Relaxed structures: LiHAlPO5

In LiHAlPO5, one Al atom in 4 (site 1 of 2) was replaced by Si or Pb. All runs used one cell of 36 atoms, in which the atoms and the lattice relaxed.

Si substituting for Al (site 1 of 2) in LiHAlPO5 (P-1), 1 in 4, spin-polarized, relaxed in HSE06:
{"group": "P-1", "cell": {"a": 6.732, "b": 7.234, "c": 7.567, "alpha": 116.7, "beta": 91.31, "gamma": 90.55}, "sites": [["Al", "1h", 0.5, 0.5, 0.5], ["Al", "2i", 0.2474, 0.7454, 0.2495], ["H", "2i", 0.0341, 0.3155, 0.9678], ["H", "2i", 0.471, 0.1952, 0.5404], ["Li", "2i", 0.1604, 0.5875, 0.7659], ["Li", "2i", 0.3412, 0.9121, 0.7294], ["O", "2i", 0.0073, 0.6857, 0.3429], ["O", "2i", 0.0519, 0.8244, 0.7116], ["O", "2i", 0.0897, 0.7606, 0.0434], ["O", "2i", 0.2215, 0.0348, 0.4269], ["O", "2i", 0.2411, 0.401, 0.4787], ["O", "2i", 0.2717, 0.089, 0.0174], ["O", "2i", 0.2743, 0.4575, 0.0748], ["O", "2i", 0.4091, 0.7261, 0.4526], ["O", "2i", 0.4507, 0.6678, 0.7767], ["O", "2i", 0.4835, 0.8057, 0.1504], ["P", "2i", 0.1008, 0.2248, 0.4605], ["P", "2i", 0.405, 0.275, 0.0437], ["Si", "1a", 0, 0, 0]]}

Si substituting for Al (site 1 of 2) in LiHAlPO5 (P-1), 1 in 4, spin-polarized, relaxed in PBEsol:
{"group": "P-1", "cell": {"a": 6.708, "b": 7.222, "c": 7.573, "alpha": 116.37, "beta": 91.61, "gamma": 90.54}, "sites": [["Al", "1h", 0.5, 0.5, 0.5], ["Al", "2i", 0.248, 0.746, 0.25], ["H", "2i", 0.0391, 0.3181, 0.9707], ["H", "2i", 0.4656, 0.191, 0.5373], ["Li", "2i", 0.1585, 0.5868, 0.7662], ["Li", "2i", 0.3432, 0.9137, 0.7291], ["O", "2i", 0.0064, 0.6867, 0.3425], ["O", "2i", 0.0551, 0.829, 0.7142], ["O", "2i", 0.0876, 0.7617, 0.0433], ["O", "2i", 0.2272, 0.0363, 0.4278], ["O", "2i", 0.2379, 0.404, 0.4746], ["O", "2i", 0.2691, 0.4565, 0.0743], ["O", "2i", 0.2727, 0.0864, 0.0215], ["O", "2i", 0.4115, 0.7272, 0.453], ["O", "2i", 0.4469, 0.665, 0.7756], ["O", "2i", 0.4856, 0.8055, 0.1514], ["P", "2i", 0.1004, 0.2246, 0.4594], ["P", "2i", 0.4048, 0.2748, 0.0447], ["Si", "1a", 0, 0, 0]]}

Si substituting for Al (site 1 of 2) in LiHAlPO5 (P-1), 1 in 4, spin-polarized, relaxed in r2SCAN:
{"group": "P-1", "cell": {"a": 6.721, "b": 7.212, "c": 7.562, "alpha": 116.53, "beta": 91.31, "gamma": 90.58}, "sites": [["Al", "1h", 0.5, 0.5, 0.5], ["Al", "2i", 0.2476, 0.7454, 0.2496], ["H", "2i", 0.0347, 0.3171, 0.9677], ["H", "2i", 0.47, 0.1939, 0.5411], ["Li", "2i", 0.1598, 0.5874, 0.7656], ["Li", "2i", 0.3424, 0.9131, 0.7291], ["O", "2i", 0.0069, 0.6839, 0.3414], ["O", "2i", 0.0549, 0.8246, 0.7106], ["O", "2i", 0.0894, 0.7598, 0.0432], ["O", "2i", 0.221, 0.0346, 0.4275], ["O", "2i", 0.2401, 0.4015, 0.4756], ["O", "2i", 0.2726, 0.0878, 0.0199], ["O", "2i", 0.2748, 0.4575, 0.0742], ["O", "2i", 0.41, 0.7262, 0.4522], ["O", "2i", 0.4483, 0.6672, 0.7766], ["O", "2i", 0.4838, 0.8076, 0.1515], ["P", "2i", 0.0998, 0.2253, 0.4605], ["P", "2i", 0.4059, 0.2744, 0.044], ["Si", "1a", 0, 0, 0]]}

Si substituting for Al (site 1 of 2) in LiHAlPO5 (P-1), 1 in 4, spin-polarized, relaxed in r2SCAN+rVV10:
{"group": "P-1", "cell": {"a": 6.698, "b": 7.181, "c": 7.533, "alpha": 116.43, "beta": 91.37, "gamma": 90.61}, "sites": [["Al", "1h", 0.5, 0.5, 0.5], ["Al", "2i", 0.2476, 0.7455, 0.2496], ["H", "2i", 0.0359, 0.3183, 0.9681], ["H", "2i", 0.4686, 0.1926, 0.5411], ["Li", "2i", 0.1595, 0.5873, 0.7659], ["Li", "2i", 0.3431, 0.9135, 0.7286], ["O", "2i", 0.0064, 0.6819, 0.3399], ["O", "2i", 0.0574, 0.8255, 0.7104], ["O", "2i", 0.0885, 0.7595, 0.0427], ["O", "2i", 0.2207, 0.0347, 0.4288], ["O", "2i", 0.2392, 0.4019, 0.4729], ["O", "2i", 0.273, 0.0876, 0.0226], ["O", "2i", 0.2753, 0.4576, 0.0726], ["O", "2i", 0.411, 0.7267, 0.4523], ["O", "2i", 0.4464, 0.6662, 0.7768], ["O", "2i", 0.4843, 0.8099, 0.1531], ["P", "2i", 0.099, 0.2257, 0.4606], ["P", "2i", 0.4065, 0.2739, 0.0438], ["Si", "1a", 0, 0, 0]]}

Pb substituting for Al (site 1 of 2) in LiHAlPO5 (P-1), 1 in 4, spin-polarized, relaxed in HSE06:
{"group": "P-1", "cell": {"a": 6.873, "b": 7.47, "c": 7.753, "alpha": 62.97, "beta": 88.21, "gamma": 88.87}, "sites": [["Al", "1h", 0.5, 0.5, 0.5], ["Al", "2i", 0.2342, 0.7254, 0.7581], ["H", "2i", 0.037, 0.3415, 0.0137], ["H", "2i", 0.4905, 0.2177, 0.4422], ["Li", "2i", 0.1676, 0.5693, 0.2414], ["Li", "2i", 0.3345, 0.8859, 0.2797], ["O", "2i", 0.0095, 0.3061, 0.3389], ["O", "2i", 0.0553, 0.7899, 0.3155], ["O", "2i", 0.092, 0.7183, 0.9709], ["O", "2i", 0.2098, 0.0206, 0.599], ["O", "2i", 0.2546, 0.3841, 0.515], ["O", "2i", 0.2605, 0.442, 0.9052], ["O", "2i", 0.3157, 0.0792, 0.0119], ["O", "2i", 0.3925, 0.7168, 0.5506], ["O", "2i", 0.4487, 0.6639, 0.2286], ["O", "2i", 0.4651, 0.7534, 0.869], ["P", "2i", 0.1069, 0.2225, 0.5363], ["P", "2i", 0.4179, 0.2798, 0.9553], ["Pb", "1a", 0, 0, 0]]}

Pb substituting for Al (site 1 of 2) in LiHAlPO5 (P-1), 1 in 4, spin-polarized, relaxed in PBEsol:
{"group": "P-1", "cell": {"a": 6.861, "b": 7.459, "c": 7.761, "alpha": 63.21, "beta": 87.96, "gamma": 88.87}, "sites": [["Al", "1h", 0.5, 0.5, 0.5], ["Al", "2i", 0.2333, 0.7256, 0.7578], ["H", "2i", 0.0415, 0.3445, 0.0092], ["H", "2i", 0.4861, 0.2181, 0.4396], ["Li", "2i", 0.1669, 0.5702, 0.2426], ["Li", "2i", 0.3376, 0.8899, 0.2802], ["O", "2i", 0.0117, 0.3062, 0.3372], ["O", "2i", 0.0609, 0.7917, 0.3166], ["O", "2i", 0.0922, 0.7154, 0.9728], ["O", "2i", 0.2127, 0.0198, 0.5989], ["O", "2i", 0.2528, 0.3853, 0.5187], ["O", "2i", 0.2562, 0.4403, 0.9045], ["O", "2i", 0.3189, 0.0761, 0.0102], ["O", "2i", 0.3941, 0.7172, 0.5511], ["O", "2i", 0.4456, 0.6619, 0.2296], ["O", "2i", 0.4672, 0.7517, 0.8677], ["P", "2i", 0.1063, 0.2218, 0.5369], ["P", "2i", 0.4182, 0.2797, 0.9547], ["Pb", "1a", 0, 0, 0]]}

Pb substituting for Al (site 1 of 2) in LiHAlPO5 (P-1), 1 in 4, spin-polarized, relaxed in r2SCAN:
{"group": "P-1", "cell": {"a": 6.865, "b": 7.432, "c": 7.75, "alpha": 63.17, "beta": 88.31, "gamma": 89.09}, "sites": [["Al", "1h", 0.5, 0.5, 0.5], ["Al", "2i", 0.2349, 0.7256, 0.7573], ["H", "2i", 0.0365, 0.3437, 0.0143], ["H", "2i", 0.4881, 0.2158, 0.4409], ["Li", "2i", 0.1667, 0.5708, 0.2431], ["Li", "2i", 0.3388, 0.8914, 0.2787], ["O", "2i", 0.0102, 0.308, 0.3378], ["O", "2i", 0.0598, 0.7915, 0.3169], ["O", "2i", 0.0936, 0.7155, 0.9715], ["O", "2i", 0.2097, 0.0204, 0.598], ["O", "2i", 0.2527, 0.3849, 0.52], ["O", "2i", 0.2613, 0.4416, 0.9037], ["O", "2i", 0.3183, 0.0772, 0.0065], ["O", "2i", 0.3949, 0.7179, 0.5507], ["O", "2i", 0.445, 0.6623, 0.2291], ["O", "2i", 0.4667, 0.7562, 0.8671], ["P", "2i", 0.1056, 0.2228, 0.5368], ["P", "2i", 0.4192, 0.2792, 0.9538], ["Pb", "1a", 0, 0, 0]]}

Pb substituting for Al (site 1 of 2) in LiHAlPO5 (P-1), 1 in 4, spin-polarized, relaxed in r2SCAN+rVV10:
{"group": "P-1", "cell": {"a": 6.84, "b": 7.385, "c": 7.721, "alpha": 63.27, "beta": 88.31, "gamma": 89.33}, "sites": [["Al", "1h", 0.5, 0.5, 0.5], ["Al", "2i", 0.2359, 0.7265, 0.7564], ["H", "2i", 0.0365, 0.3451, 0.0145], ["H", "2i", 0.485, 0.2132, 0.4411], ["Li", "2i", 0.1654, 0.5725, 0.244], ["Li", "2i", 0.3434, 0.8964, 0.2773], ["O", "2i", 0.0104, 0.3098, 0.3364], ["O", "2i", 0.0634, 0.7947, 0.3172], ["O", "2i", 0.0941, 0.7151, 0.9718], ["O", "2i", 0.2105, 0.0211, 0.5958], ["O", "2i", 0.2505, 0.3863, 0.5237], ["O", "2i", 0.2621, 0.4415, 0.9045], ["O", "2i", 0.319, 0.0758, 0.0015], ["O", "2i", 0.3976, 0.7194, 0.55], ["O", "2i", 0.4425, 0.6609, 0.2291], ["O", "2i", 0.4687, 0.761, 0.8643], ["P", "2i", 0.1043, 0.223, 0.5368], ["P", "2i", 0.4198, 0.2785, 0.9533], ["Pb", "1a", 0, 0, 0]]}
